Relaxed structures: CaSnO3

In CaSnO3, one Ca atom in 6 was replaced by K, Pd or Pt. All runs used one cell of 30 atoms, in which the atoms and the lattice relaxed.

K substituting for Ca in CaSnO3 (R-3), 1 in 6, spin-polarized, relaxed in r2SCAN:
30
Lattice="2.759 -4.7787 0 2.759 4.7787 0 0 0 15.6033" pbc="T T T"
Sn 2.759 -1.593 0.281
O 2.072 0.089 1.275
O 4.405 1.75 1.275
O 1.8 2.94 1.275
Ca 0 0 2.26
Ca 2.759 1.593 3.137
O 3.427 -3.279 4.056
O 0.965 -1.328 4.056
O 3.885 -0.172 4.056
Sn 2.759 -1.593 5.041
Sn 0 0 5.42
O 2.091 -3.089 6.374
O 4.389 -1.423 6.374
O 1.797 -0.266 6.374
Ca 2.759 1.593 7.309
Ca 2.759 -1.593 8.262
O 3.755 0.288 9.113
O 1.13 1.383 9.113
O 3.391 3.109 9.113
Sn 0 0 10.168
Sn 2.759 1.593 10.458
O 1.703 0.113 11.401
O 4.569 1.418 11.401
O 2.005 3.248 11.401
Ca 2.759 -1.593 12.541
K 0 0 13.531
O 3.855 -2.697 14.478
O 1.255 -1.99 14.478
O 3.167 -0.092 14.478
Sn 2.759 1.593 15.547

K substituting for Ca in CaSnO3 (R-3), 1 in 6, spin-polarized, relaxed in PBEsol:
30
Lattice="2.7594 -4.7794 0 2.7594 4.7794 0 0 0 15.5333" pbc="T T T"
Sn 2.759 -1.593 0.284
O 2.069 0.094 1.283
O 4.403 1.745 1.283
O 1.806 2.94 1.283
Ca 0 0 2.245
Ca 2.759 1.593 3.121
O 3.434 -3.285 4.029
O 0.957 -1.332 4.029
O 3.887 -0.163 4.029
Sn 2.759 -1.593 5.011
Sn 0 0 5.402
O 2.088 -3.085 6.36
O 4.387 -1.429 6.36
O 1.803 -0.266 6.36
Ca 2.759 1.593 7.272
Ca 2.759 -1.593 8.225
O 3.75 0.285 9.06
O 1.132 1.39 9.06
O 3.397 3.105 9.06
Sn 0 0 10.117
Sn 2.759 1.593 10.417
O 1.703 0.104 11.359
O 4.577 1.423 11.359
O 1.998 3.252 11.359
Ca 2.759 -1.593 12.489
K 0 0 13.478
O 3.85 -2.699 14.4
O 1.257 -1.985 14.4
O 3.172 -0.096 14.4
Sn 2.759 1.593 15.469

K substituting for Ca in CaSnO3 (R-3), 1 in 6, spin-polarized, relaxed in HISS:
30
Lattice="2.7368 -4.7402 0 2.7368 4.7402 0 0 0 15.6388" pbc="T T T"
Sn 2.737 -1.58 0.318
O 2.054 0.089 1.263
O 4.369 1.734 1.263
O 1.787 2.917 1.263
Ca 0 0 2.309
Ca 2.737 1.58 3.2
O 3.383 -3.247 4.069
O 0.97 -1.307 4.069
O 3.857 -0.187 4.069
Sn 2.737 -1.58 5.066
Sn 0 0 5.434
O 2.065 -3.069 6.352
O 4.362 -1.418 6.352
O 1.783 -0.253 6.352
Ca 2.737 1.58 7.371
Ca 2.737 -1.58 8.296
O 3.729 0.284 9.141
O 1.118 1.369 9.141
O 3.363 3.088 9.141
Sn 0 0 10.184
Sn 2.737 1.58 10.469
O 1.685 0.13 11.414
O 4.519 1.394 11.414
O 2.006 3.216 11.414
Ca 2.737 -1.58 12.475
K 0 0 13.478
O 3.816 -2.659 14.548
O 1.263 -1.975 14.548
O 3.131 -0.107 14.548
Sn 2.737 1.58 15.62

K substituting for Ca in CaSnO3 (R-3), 1 in 6, spin-polarized, relaxed in HSE06:
30
Lattice="2.7531 -4.7685 0 2.7531 4.7685 0 0 0 15.7031" pbc="T T T"
Sn 2.753 -1.59 0.313
O 2.062 0.09 1.277
O 4.397 1.74 1.277
O 1.8 2.938 1.277
Ca 0 0 2.312
Ca 2.753 1.59 3.214
O 3.408 -3.268 4.079
O 0.972 -1.318 4.079
O 3.879 -0.183 4.079
Sn 2.753 -1.59 5.085
Sn 0 0 5.455
O 2.074 -3.085 6.387
O 4.388 -1.43 6.387
O 1.797 -0.253 6.387
Ca 2.753 1.59 7.394
Ca 2.753 -1.59 8.333
O 3.746 0.281 9.173
O 1.123 1.384 9.173
O 3.39 3.104 9.173
Sn 0 0 10.225
Sn 2.753 1.59 10.513
O 1.696 0.125 11.467
O 4.55 1.406 11.467
O 2.014 3.237 11.467
Ca 2.753 -1.59 12.521
K 0 0 13.555
O 3.843 -2.673 14.597
O 1.269 -1.992 14.597
O 3.147 -0.103 14.597
Sn 2.753 1.59 15.684

Pd substituting for Ca in CaSnO3 (R-3), 1 in 6, spin-polarized, relaxed in r2SCAN:
30
Lattice="2.7419 -4.749 0 2.7419 4.749 0 0 0 15.2329" pbc="T T T"
Sn 2.742 -1.583 0.194
O 2.1 0.098 1.149
O 4.348 1.77 1.149
O 1.777 2.881 1.149
Ca 0 0 2.036
Ca 2.742 1.583 2.968
O 3.403 -3.259 3.904
O 0.96 -1.318 3.904
O 3.862 -0.173 3.904
Sn 2.742 -1.583 4.882
Sn 0 0 5.247
O 2.077 -3.075 6.237
O 4.366 -1.413 6.237
O 1.783 -0.261 6.237
Ca 2.742 1.583 7.176
Ca 2.742 -1.583 8.062
O 3.697 0.262 9.02
O 1.12 1.416 9.02
O 3.408 3.071 9.02
Sn 0 0 9.993
Sn 2.742 1.583 10.368
O 1.624 0.157 11.34
O 4.536 1.328 11.34
O 2.066 3.264 11.34
Ca 2.742 -1.583 12.33
Pd 0 0 13.035
O 3.65 -2.979 14.082
O 1.079 -1.671 14.082
O 3.497 -0.099 14.082
Sn 2.742 1.583 15.011

Pd substituting for Ca in CaSnO3 (R-3), 1 in 6, spin-polarized, relaxed in PBEsol:
30
Lattice="2.7421 -4.7495 0 2.7421 4.7495 0 0 0 15.1635" pbc="T T T"
Sn 2.742 -1.583 0.204
O 2.098 0.104 1.156
O 4.345 1.765 1.156
O 1.783 2.881 1.156
Ca 0 0 2.02
Ca 2.742 1.583 2.957
O 3.407 -3.264 3.873
O 0.955 -1.318 3.873
O 3.865 -0.167 3.873
Sn 2.742 -1.583 4.852
Sn 0 0 5.229
O 2.073 -3.07 6.22
O 4.365 -1.419 6.22
O 1.789 -0.26 6.22
Ca 2.742 1.583 7.14
Ca 2.742 -1.583 8.027
O 3.691 0.261 8.967
O 1.123 1.423 8.967
O 3.413 3.066 8.967
Sn 0 0 9.942
Sn 2.742 1.583 10.329
O 1.621 0.147 11.3
O 4.546 1.331 11.3
O 2.059 3.272 11.3
Ca 2.742 -1.583 12.284
Pd 0 0 12.964
O 3.638 -2.99 14.008
O 1.076 -1.656 14.008
O 3.512 -0.104 14.008
Sn 2.742 1.583 14.934

Pd substituting for Ca in CaSnO3 (R-3), 1 in 6, spin-polarized, relaxed in HISS:
30
Lattice="2.7209 -4.7127 0 2.7209 4.7127 0 0 0 15.1795" pbc="T T T"
Sn 2.721 -1.571 0.177
O 2.089 0.093 1.122
O 4.316 1.763 1.122
O 1.757 2.857 1.122
Ca 0 0 2.031
Ca 2.721 1.571 2.946
O 3.373 -3.23 3.904
O 0.958 -1.307 3.904
O 3.831 -0.176 3.904
Sn 2.721 -1.571 4.869
Sn 0 0 5.224
O 2.066 -3.055 6.202
O 4.334 -1.396 6.202
O 1.763 -0.262 6.202
Ca 2.721 1.571 7.159
Ca 2.721 -1.571 8.029
O 3.672 0.261 9.01
O 1.111 1.402 9.01
O 3.38 3.05 9.01
Sn 0 0 9.965
Sn 2.721 1.571 10.339
O 1.605 0.171 11.301
O 4.492 1.304 11.301
O 2.066 3.238 11.301
Ca 2.721 -1.571 12.278
Pd 0 0 12.992
O 3.624 -2.961 14.038
O 1.066 -1.658 14.038
O 3.473 -0.094 14.038
Sn 2.721 1.571 14.954

Pd substituting for Ca in CaSnO3 (R-3), 1 in 6, spin-polarized, relaxed in HSE06:
30
Lattice="2.7362 -4.7393 0 2.7362 4.7393 0 0 0 15.2501" pbc="T T T"
Sn 2.736 -1.58 0.184
O 2.097 0.096 1.138
O 4.341 1.768 1.138
O 1.771 2.875 1.138
Ca 0 0 2.034
Ca 2.736 1.58 2.968
O 3.396 -3.25 3.916
O 0.96 -1.316 3.916
O 3.852 -0.173 3.916
Sn 2.736 -1.58 4.892
Sn 0 0 5.249
O 2.073 -3.07 6.237
O 4.359 -1.409 6.237
O 1.777 -0.26 6.237
Ca 2.736 1.58 7.185
Ca 2.736 -1.58 8.072
O 3.69 0.26 9.042
O 1.116 1.413 9.042
O 3.402 3.066 9.042
Sn 0 0 10.011
Sn 2.736 1.58 10.382
O 1.618 0.161 11.353
O 4.523 1.321 11.353
O 2.067 3.257 11.353
Ca 2.736 -1.58 12.341
Pd 0 0 13.048
O 3.642 -2.978 14.101
O 1.073 -1.665 14.101
O 3.494 -0.097 14.101
Sn 2.736 1.58 15.026

Pt substituting for Ca in CaSnO3 (R-3), 1 in 6, spin-polarized, relaxed in r2SCAN:
30
Lattice="2.7431 -4.7512 0 2.7431 4.7512 0 0 0 15.2803" pbc="T T T"
Sn 2.743 -1.584 0.213
O 2.1 0.098 1.166
O 4.351 1.769 1.166
O 1.778 2.884 1.166
Ca 0 0 2.055
Ca 2.743 1.584 2.989
O 3.404 -3.26 3.92
O 0.961 -1.318 3.92
O 3.864 -0.173 3.92
Sn 2.743 -1.584 4.899
Sn 0 0 5.265
O 2.078 -3.076 6.252
O 4.368 -1.414 6.252
O 1.784 -0.262 6.252
Ca 2.743 1.584 7.19
Ca 2.743 -1.584 8.083
O 3.703 0.266 9.03
O 1.122 1.412 9.03
O 3.405 3.074 9.03
Sn 0 0 10.01
Sn 2.743 1.584 10.377
O 1.634 0.146 11.348
O 4.542 1.342 11.348
O 2.052 3.263 11.348
Ca 2.743 -1.584 12.383
Pt 0 0 13.079
O 3.657 -2.972 14.145
O 1.083 -1.681 14.145
O 3.489 -0.097 14.145
Sn 2.743 1.584 15.08

Pt substituting for Ca in CaSnO3 (R-3), 1 in 6, spin-polarized, relaxed in PBEsol:
30
Lattice="2.7431 -4.7513 0 2.7431 4.7513 0 0 0 15.2075" pbc="T T T"
Sn 2.743 -1.584 0.222
O 2.098 0.104 1.171
O 4.347 1.765 1.171
O 1.784 2.883 1.171
Ca 0 0 2.039
Ca 2.743 1.584 2.975
O 3.408 -3.265 3.889
O 0.955 -1.319 3.889
O 3.867 -0.168 3.889
Sn 2.743 -1.584 4.868
Sn 0 0 5.245
O 2.074 -3.071 6.234
O 4.366 -1.42 6.234
O 1.79 -0.26 6.234
Ca 2.743 1.584 7.153
Ca 2.743 -1.584 8.045
O 3.695 0.264 8.978
O 1.124 1.419 8.978
O 3.411 3.068 8.978
Sn 0 0 9.954
Sn 2.743 1.584 10.339
O 1.628 0.138 11.311
O 4.553 1.341 11.311
O 2.048 3.273 11.311
Ca 2.743 -1.584 12.334
Pt 0 0 13
O 3.642 -2.99 14.063
O 1.076 -1.66 14.063
O 3.511 -0.102 14.063
Sn 2.743 1.584 14.996

Pt substituting for Ca in CaSnO3 (R-3), 1 in 6, spin-polarized, relaxed in HISS:
30
Lattice="2.722 -4.7147 0 2.722 4.7147 0 0 0 15.2284" pbc="T T T"
Sn 2.722 -1.572 0.194
O 2.089 0.093 1.139
O 4.319 1.763 1.139
O 1.758 2.859 1.139
Ca 0 0 2.052
Ca 2.722 1.572 2.968
O 3.374 -3.231 3.921
O 0.959 -1.307 3.921
O 3.833 -0.177 3.921
Sn 2.722 -1.572 4.887
Sn 0 0 5.243
O 2.067 -3.056 6.218
O 4.335 -1.397 6.218
O 1.764 -0.262 6.218
Ca 2.722 1.572 7.174
Ca 2.722 -1.572 8.052
O 3.678 0.264 9.022
O 1.112 1.398 9.022
O 3.377 3.053 9.022
Sn 0 0 9.984
Sn 2.722 1.572 10.348
O 1.616 0.161 11.31
O 4.497 1.319 11.31
O 2.054 3.235 11.31
Ca 2.722 -1.572 12.33
Pt 0 0 13.037
O 3.634 -2.952 14.102
O 1.071 -1.671 14.102
O 3.462 -0.092 14.102
Sn 2.722 1.572 15.025

Pt substituting for Ca in CaSnO3 (R-3), 1 in 6, spin-polarized, relaxed in HSE06:
30
Lattice="2.7373 -4.7412 0 2.7373 4.7412 0 0 0 15.2963" pbc="T T T"
Sn 2.737 -1.58 0.202
O 2.097 0.096 1.154
O 4.343 1.768 1.154
O 1.772 2.877 1.154
Ca 0 0 2.052
Ca 2.737 1.58 2.988
O 3.397 -3.251 3.931
O 0.96 -1.317 3.931
O 3.854 -0.174 3.931
Sn 2.737 -1.58 4.908
Sn 0 0 5.266
O 2.074 -3.071 6.252
O 4.36 -1.41 6.252
O 1.778 -0.26 6.252
Ca 2.737 1.58 7.199
Ca 2.737 -1.58 8.093
O 3.695 0.263 9.053
O 1.118 1.409 9.053
O 3.399 3.069 9.053
Sn 0 0 10.028
Sn 2.737 1.58 10.391
O 1.628 0.152 11.361
O 4.529 1.334 11.361
O 2.055 3.255 11.361
Ca 2.737 -1.58 12.392
Pt 0 0 13.088
O 3.649 -2.972 14.162
O 1.077 -1.674 14.162
O 3.486 -0.095 14.162
Sn 2.737 1.58 15.093
